Relaxed structures: PtS

The amount of Ru in PtS was varied, by putting it in place of one Pt atom (site 3 of 3) in cells of 32 and 16 atoms. In each cell the atoms and the lattice relaxed.

PtS (P42/m), relaxed in LDA (SIESTA):
{"group": "P4_2/m", "cell": {"a": 6.364, "c": 6.547}, "sites": [["Pt", "2c", 0, 0.5, 0], ["Pt", "2e", 0, 0, 0.25], ["Pt", "4j", 0.2573, 0.5264, 0.5], ["S", "8k", 0.1956, 0.3057, 0.2276]]}

Ru substituting for Pt (site 3 of 3) in PtS (P42/m), 6.25% Ru, relaxed in r2SCAN (our DFT code):
32
Lattice="-6.4716 6.3325 0 -6.5175 -6.3782 0 6.4945 0.0228 6.6545" pbc="T T T"
Pt -6.518 -3.191 0
Pt -3.069 -1.742 0
Pt -9.573 -1.535 0
Ru -9.879 1.59 0
Pt -3.433 1.593 0
Pt -6.473 3.138 0
S -5.241 -4.42 1.496
S -7.773 -1.952 1.506
S -1.263 -1.988 1.513
S -5.223 1.925 1.512
Pt -0.011 0.01 1.647
Pt -6.493 -0.021 1.676
S -4.504 -1.276 1.817
S -8.484 1.21 1.829
S -1.995 1.223 1.804
S -4.485 5.142 1.824
Pt -1.681 -3.364 3.342
Pt -4.846 -3.026 3.336
Pt -3.24 -0.009 3.309
Pt 3.255 0.014 3.346
Pt -1.658 2.991 3.312
Pt -4.823 3.33 3.319
S 1.991 -1.253 4.837
S -4.508 -1.213 4.831
S -1.989 1.233 4.826
S -2.018 -5.132 4.851
Pt -6.506 -0.013 5.007
Pt 0.002 0.002 4.979
S -1.278 -1.929 5.149
S 1.271 1.948 5.142
S -1.24 4.367 5.141
S -5.218 1.936 5.158

Ru substituting for Pt (site 3 of 3) in PtS (P42/m), 6.25% Ru, relaxed in PBEsol (our DFT code):
32
Lattice="-6.4124 6.2597 0 -6.4761 -6.3235 0 6.4443 0.0319 6.6146" pbc="T T T"
Pt -6.468 -3.172 0
Pt -3.064 -1.727 0
Pt -9.509 -1.528 0
Ru -9.789 1.555 0
Pt -3.395 1.572 0
Pt -6.421 3.099 0
S -5.184 -4.395 1.477
S -1.267 -1.959 1.501
S -7.723 -1.938 1.494
S -5.174 1.891 1.502
Pt -0.01 0.009 1.632
Pt -6.444 -0.031 1.666
S -4.477 -1.276 1.809
S -8.42 1.194 1.812
S -1.972 1.219 1.797
S -4.448 5.074 1.818
Pt -1.683 -3.315 3.321
Pt -4.802 -3.02 3.313
Pt -3.215 -0.012 3.288
Pt 3.229 0.02 3.326
Pt -1.651 2.976 3.293
Pt -4.77 3.272 3.301
S -2.004 -5.073 4.818
S -4.479 -1.218 4.796
S 1.968 -1.244 4.806
S -1.976 1.226 4.803
Pt 0 0.001 4.948
Pt -6.454 -0.023 4.982
S -1.279 -1.906 5.12
S -5.152 1.897 5.138
S 1.27 1.923 5.112
S -1.235 4.333 5.113

Ru substituting for Pt (site 3 of 3) in PtS (P42/m), 6.25% Ru, relaxed in HSE06 (our DFT code):
32
Lattice="-6.4579 6.3244 0 -6.4907 -6.3567 0 6.4743 0.0162 6.6329" pbc="T T T"
Pt -6.496 -3.175 0
Pt -3.05 -1.727 0
Pt -9.538 -1.529 0
Ru -9.86 1.599 0
Pt -3.428 1.595 0
Pt -6.458 3.134 0
S -5.228 -4.4 1.497
S -1.259 -1.986 1.504
S -7.749 -1.941 1.496
S -5.207 1.927 1.503
Pt -0.012 0.009 1.643
Pt -6.47 -0.016 1.669
S -4.487 -1.268 1.811
S -8.448 1.213 1.833
S -1.991 1.221 1.797
S -4.475 5.139 1.817
Pt -1.666 -3.363 3.334
Pt -4.833 -3.003 3.327
Pt -3.228 -0.006 3.297
Pt 3.246 0.01 3.336
Pt -1.65 2.978 3.299
Pt -4.817 3.337 3.306
S -2.007 -5.12 4.836
S 1.987 -1.252 4.822
S -4.491 -1.201 4.816
S -1.974 1.229 4.799
Pt -6.486 -0.007 4.99
Pt 0.004 0 4.963
S -1.275 -1.925 5.137
S -5.212 1.941 5.136
S 1.267 1.944 5.13
S -1.243 4.355 5.129

Ru substituting for Pt (site 3 of 3) in PtS (P42/m), 6.25% Ru, relaxed in LDA (SIESTA):
32
Lattice="-6.3713 6.2232 0 -6.4452 -6.2974 0 6.4083 0.0371 6.5885" pbc="T T T"
Pt -6.435 -3.162 0
Pt -3.049 -1.725 0
Pt -9.457 -1.527 0
Ru -9.73 1.542 0
Pt -3.375 1.564 0
Pt -6.382 3.081 0
S -5.153 -4.383 1.475
S -7.685 -1.93 1.495
S -1.264 -1.944 1.503
S -5.141 1.874 1.504
Pt -0.009 0.009 1.629
Pt -6.409 -0.035 1.665
S -4.454 -1.279 1.793
S -8.373 1.187 1.798
S -1.959 1.217 1.783
S -4.42 5.037 1.807
Pt -1.687 -3.295 3.309
Pt -4.768 -3.014 3.298
Pt -3.197 -0.016 3.274
Pt 3.211 0.021 3.315
Pt -1.65 2.965 3.28
Pt -4.731 3.246 3.29
S -1.996 -5.043 4.805
S -4.457 -1.224 4.781
S 1.954 -1.241 4.795
S -1.965 1.224 4.79
Pt 0 0.002 4.924
Pt -6.417 -0.028 4.959
S -1.277 -1.893 5.093
S -5.116 1.877 5.114
S 1.267 1.911 5.085
S -1.227 4.317 5.085

Ru substituting for Pt (site 3 of 3) in PtS (P42/m), 12.5% Ru, relaxed in r2SCAN (our DFT code):
16
Lattice="6.4591 0.0156 0 0.0156 6.3297 0 0 0 6.7029" pbc="T T T"
Ru 3.072 1.664 0
Pt 0.011 3.156 0
Pt 3.422 4.691 0
S 1.27 1.944 1.509
S 5.216 4.391 1.516
Pt 6.449 0.025 1.672
S 4.467 1.249 1.821
S 1.998 5.107 1.833
Pt 3.243 0.012 3.351
Pt 4.821 2.995 3.351
Pt 1.634 3.325 3.351
S 4.467 1.249 4.881
S 1.998 5.107 4.87
Pt 6.449 0.025 5.031
S 1.27 1.944 5.194
S 5.216 4.391 5.187

Ru substituting for Pt (site 3 of 3) in PtS (P42/m), 12.5% Ru, relaxed in PBEsol (our DFT code):
16
Lattice="6.4045 0.0351 0 0.0348 6.2566 0 0 0 6.6703" pbc="T T T"
Ru 3.054 1.657 0
Pt 0.029 3.117 0
Pt 3.397 4.653 0
S 1.284 1.911 1.498
S 5.178 4.363 1.507
Pt 6.393 0.046 1.667
S 4.426 1.26 1.806
S 1.995 5.044 1.83
Pt 3.213 0.026 3.335
Pt 4.772 2.996 3.335
Pt 1.648 3.271 3.335
S 1.995 5.044 4.84
S 4.426 1.26 4.865
Pt 6.393 0.046 5.004
S 1.284 1.911 5.172
S 5.178 4.363 5.164

Ru substituting for Pt (site 3 of 3) in PtS (P42/m), 12.5% Ru, relaxed in HSE06 (our DFT code):
16
Lattice="6.4774 -0.0077 0 -0.0071 6.3376 0 0 0 6.6512" pbc="T T T"
Ru 3.039 1.635 0
Pt 6.467 3.155 0
Pt 3.441 4.681 0
S 1.241 1.958 1.509
S 5.218 4.367 1.508
Pt 6.471 0.001 1.656
S 4.492 1.227 1.819
S 1.992 5.114 1.809
Pt 3.258 -0.001 3.326
Pt 4.833 2.96 3.326
Pt 1.621 3.355 3.326
S 4.492 1.227 4.832
S 1.992 5.114 4.842
Pt 6.471 0.001 4.995
S 1.241 1.958 5.142
S 5.218 4.367 5.143

Ru substituting for Pt (site 3 of 3) in PtS (P42/m), 12.5% Ru, relaxed in LDA (SIESTA):
16
Lattice="6.3661 0.037 0 0.0366 6.2371 0 0 0 6.6381" pbc="T T T"
Ru 3.039 1.662 0
Pt 0.03 3.108 0
Pt 3.377 4.632 0
S 1.281 1.902 1.497
S 5.146 4.356 1.507
Pt 6.355 0.047 1.661
S 4.4 1.263 1.79
S 1.983 5.022 1.816
Pt 3.195 0.025 3.319
Pt 4.74 2.989 3.319
Pt 1.641 3.258 3.319
S 4.4 1.263 4.848
S 1.983 5.022 4.823
Pt 6.355 0.047 4.977
S 1.281 1.902 5.141
S 5.146 4.356 5.131
